Relaxed structures: WMn

The crystal structure of WMn was changed from Cmmm to CsCl type or CuPt type. The composition was held, and the atoms and the lattice relaxed within each structure's symmetry.

WMn (R-3m), spin-polarized, not the ground state, unstable to distortion according to a learned potential, relaxed in PBEsol (VASP):
{"group": "R-3m", "cell": {"a": 2.761, "c": 12.367}, "sites": [["Mn", "3a", 0, 0, 0], ["W", "3b", 0, 0, 0.5]]}
